Relaxed structures: Ta2Si

The amount of Mg in Ta2Si was varied, by putting it in place of one Si atom in cells of 24 and 12 atoms. In each cell the atoms and the lattice relaxed.

Mg substituting for Si in Ta2Si (I4/mcm), 12.5% Mg, relaxed in r2SCAN:
{"group": "I422", "cell": {"a": 8.772, "c": 10.136}, "sites": [["Mg", "2a", 0, 0, 0], ["Si", "2b", 0, 0, 0.5], ["Si", "4c", 0, 0.5, 0], ["Si", "4d", 0, 0.5, 0.25], ["Si", "4e", 0, 0, 0.249], ["Ta", "16k", 0.0867, 0.2521, 0.3753], ["Ta", "16k", 0.0898, 0.2562, 0.8727]]}

Mg substituting for Si in Ta2Si (I4/mcm), 12.5% Mg, relaxed in PBEsol:
{"group": "I422", "cell": {"a": 8.725, "c": 10.114}, "sites": [["Mg", "2a", 0, 0, 0], ["Si", "2b", 0, 0, 0.5], ["Si", "4c", 0, 0.5, 0], ["Si", "4d", 0, 0.5, 0.25], ["Si", "4e", 0, 0, 0.2487], ["Ta", "16k", 0.0871, 0.252, 0.3753], ["Ta", "16k", 0.0904, 0.256, 0.8728]]}

Mg substituting for Si in Ta2Si (I4/mcm), 12.5% Mg, relaxed in r2SCAN+SOC:
{"group": "I422", "cell": {"a": 8.774, "c": 10.123}, "sites": [["Mg", "2a", 0, 0, 0], ["Si", "2b", 0, 0, 0.5], ["Si", "4c", 0, 0.5, 0], ["Si", "4d", 0, 0.5, 0.25], ["Si", "4e", 0, 0, 0.2489], ["Ta", "16k", 0.0869, 0.2521, 0.3754], ["Ta", "16k", 0.0898, 0.2561, 0.8726]]}

Mg substituting for Si in Ta2Si (I4/mcm), 12.5% Mg, relaxed in HSE06:
{"group": "I422", "cell": {"a": 8.772, "c": 10.13}, "sites": [["Mg", "2a", 0, 0, 0], ["Si", "2b", 0, 0, 0.5], ["Si", "4c", 0, 0.5, 0], ["Si", "4d", 0, 0.5, 0.25], ["Si", "4e", 0, 0, 0.2486], ["Ta", "16k", 0.086, 0.2522, 0.3752], ["Ta", "16k", 0.0892, 0.2562, 0.8728]]}

Mg substituting for Si in Ta2Si (I4/mcm), 25% Mg, relaxed in r2SCAN:
{"group": "P422", "cell": {"a": 6.244, "c": 5.087}, "sites": [["Mg", "1a", 0, 0, 0], ["Si", "1b", 0, 0, 0.5], ["Si", "1c", 0.5, 0.5, 0], ["Si", "1d", 0.5, 0.5, 0.5], ["Ta", "8p", 0.1681, 0.3491, 0.2537]]}

Mg substituting for Si in Ta2Si (I4/mcm), 25% Mg, relaxed in PBEsol:
{"group": "P422", "cell": {"a": 6.211, "c": 5.069}, "sites": [["Mg", "1a", 0, 0, 0], ["Si", "1b", 0, 0, 0.5], ["Si", "1c", 0.5, 0.5, 0], ["Si", "1d", 0.5, 0.5, 0.5], ["Ta", "8p", 0.1673, 0.3491, 0.2537]]}

Mg substituting for Si in Ta2Si (I4/mcm), 25% Mg, relaxed in r2SCAN+SOC:
{"group": "P422", "cell": {"a": 6.245, "c": 5.081}, "sites": [["Mg", "1a", 0, 0, 0], ["Si", "1b", 0, 0, 0.5], ["Si", "1c", 0.5, 0.5, 0], ["Si", "1d", 0.5, 0.5, 0.5], ["Ta", "8p", 0.1679, 0.3491, 0.2538]]}

Mg substituting for Si in Ta2Si (I4/mcm), 25% Mg, relaxed in HSE12s:
{"group": "P422", "cell": {"a": 6.241, "c": 5.078}, "sites": [["Mg", "1a", 0, 0, 0], ["Si", "1b", 0, 0, 0.5], ["Si", "1c", 0.5, 0.5, 0], ["Si", "1d", 0.5, 0.5, 0.5], ["Ta", "8p", 0.1691, 0.3489, 0.2538]]}

Mg substituting for Si in Ta2Si (I4/mcm), 25% Mg, relaxed in HSE06:
{"group": "P422", "cell": {"a": 6.244, "c": 5.084}, "sites": [["Mg", "1a", 0, 0, 0], ["Si", "1b", 0, 0, 0.5], ["Si", "1c", 0.5, 0.5, 0], ["Si", "1d", 0.5, 0.5, 0.5], ["Ta", "8p", 0.1689, 0.349, 0.2537]]}
